Relaxed structures: Se

One point defect at a time was put into pure Se: Se vacancy; Se interstitial; F interstitial. The perfect cell has 27 atoms. Its lattice was held, and the atoms relaxed.

A neutral Se vacancy in Se (P3221), 27-atom cell, relaxed in PBE+D3(BJ) (GPAW):
{"group": "C2", "cell": {"a": 12.441, "b": 12.178, "c": 8.705, "beta": 91.71}, "sites": [["Se", "2b", 0, 0.3608, 0.5], ["Se", "2b", 0, 0.6952, 0.5], ["Se", "4c", 0.0157, 0.323, 0.862], ["Se", "4c", 0.0157, 0.9818, 0.8653], ["Se", "4c", 0.0168, 0.6506, 0.8614], ["Se", "4c", 0.1323, 0.1502, 0.4729], ["Se", "4c", 0.1494, 0.8224, 0.4706], ["Se", "4c", 0.1549, 0.4879, 0.4696], ["Se", "4c", 0.1664, 0.1963, 0.8345], ["Se", "4c", 0.1696, 0.5274, 0.8287], ["Se", "4c", 0.1705, 0.8591, 0.8348], ["Se", "4c", 0.1759, 0.1546, 0.2116], ["Se", "4c", 0.1798, 0.8178, 0.197], ["Se", "4c", 0.1798, 0.4868, 0.194]]}

A neutral Se interstitial in Se (P3221), 27-atom cell, relaxed in PBE+D3(BJ) (GPAW):
28
Lattice="0 7.0311 5.1317 -6.0892 3.5156 -5.1317 -6.0892 -3.5156 5.1317" pbc="T T T"
Se -5.148 4.47 -3.197
Se -4.629 3.198 -1.186
Se -6.601 2.745 0.044
Se -4.473 6.245 0.023
Se -1.974 2.883 0.075
Se -1.222 0.334 1.395
Se -4.517 1.019 1.647
Se -8.383 1.018 1.718
Se -6.59 4.52 1.739
Se -2.504 4.571 1.715
Se -8.656 7.831 1.679
Se -4.572 7.98 1.744
Se -10.655 4.666 1.799
Se -1.115 3.307 3.336
Se -3.094 0.034 3.414
Se -6.79 0.288 3.394
Se -5.059 3.651 3.419
Se -3.071 7.015 3.408
Se -7.078 7.101 3.408
Se -9.116 3.699 3.464
Se -0.683 5.678 4.873
Se -2.607 2.565 5.107
Se -4.583 6.234 5.126
Se -4.596 -0.573 5.205
Se -6.567 2.79 5.17
Se -8.518 6.261 5.182
Se -6.592 4.492 6.912
Se -5.235 3.5 8.672

A neutral F interstitial in Se (P3221), 27-atom cell, relaxed in PBE+D3(BJ) (GPAW):
28
Lattice="0 7.0311 5.1317 -6.0892 3.5156 -5.1317 -6.0892 -3.5156 5.1317" pbc="T T T"
Se -6.722 4.176 -3.463
Se -5.243 3.36 -1.681
Se -4.49 6.359 -0.162
Se -6.685 2.449 -0.011
Se -2.547 2.618 -0.011
Se -10.518 2.778 0.147
Se -6.528 4.329 1.631
Se -2.6 4.412 1.642
Se -4.602 0.86 1.683
Se -10.457 4.686 1.688
Se -8.627 7.879 1.704
Se -4.527 7.894 1.691
Se -8.547 0.814 1.807
F -10.87 2.139 2.577
Se -1.069 3.539 3.305
Se -3.083 -0.004 3.428
Se -5.074 3.496 3.381
Se -8.949 3.835 3.421
Se -7.096 7.003 3.399
Se -3.027 6.994 3.427
Se -7.031 -0.064 3.476
Se -6.585 2.64 5.123
Se -2.521 2.642 5.061
Se -0.606 6 5.114
Se -4.565 6.134 5.12
Se -8.597 6.15 5.178
Se -6.592 4.38 6.864
Se -5.138 3.538 8.614
